Relaxed structures: LaFeSi

One point defect at a time was put into LaFeSi: Si vacancy; La-on-Fe antisite; La interstitial. The perfect cell has 24 atoms. Its lattice was held, and the atoms relaxed.

A neutral Si vacancy in LaFeSi (P4/nmm), 24-atom cell, relaxed in PBEsol:
{"group": "I4mm", "cell": {"a": 8.092, "c": 14.045}, "sites": [["Fe", "8d", 0, 0.2467, 0.002], ["Fe", "8d", 0, 0.2473, 0.5009], ["La", "2a", 0, 0, 0.3494], ["La", "2a", 0, 0, 0.8429], ["La", "4b", 0, 0.5, 0.3449], ["La", "8c", 0.242, 0.242, 0.1495], ["Si", "2a", 0, 0, 0.5843], ["Si", "4b", 0, 0.5, 0.0761], ["Si", "8c", 0.2495, 0.2495, 0.9234]]}

A neutral La-on-Fe antisite in LaFeSi (P4/nmm), 24-atom cell, spin-polarized, relaxed in PBEsol:
{"group": "I-4m2", "cell": {"a": 8.092, "c": 14.045}, "sites": [["Fe", "2b", 0, 0, 0.5], ["Fe", "4f", 0, 0.5, 0.5041], ["Fe", "8g", 0.2428, 0.2428, 0], ["La", "2a", 0, 0, 0], ["La", "8i", 0, 0.226, 0.6642], ["La", "8i", 0, 0.2686, 0.1631], ["Si", "8i", 0, 0.2528, 0.4269], ["Si", "8i", 0, 0.2868, 0.8954]]}

A neutral La interstitial in LaFeSi (P4/nmm), 24-atom cell, relaxed in PBEsol:
{"group": "I-4m2", "cell": {"a": 8.092, "c": 14.045}, "sites": [["Fe", "2a", 0, 0, 0], ["Fe", "2b", 0, 0, 0.5], ["Fe", "4f", 0, 0.5, 0.0149], ["Fe", "8g", 0.2467, 0.2467, 0], ["La", "2c", 0, 0.5, 0.25], ["La", "8i", 0, 0.2069, 0.3517], ["La", "8i", 0, 0.2527, 0.8418], ["Si", "8i", 0, 0.2462, 0.0841], ["Si", "8i", 0, 0.2682, 0.5715]]}
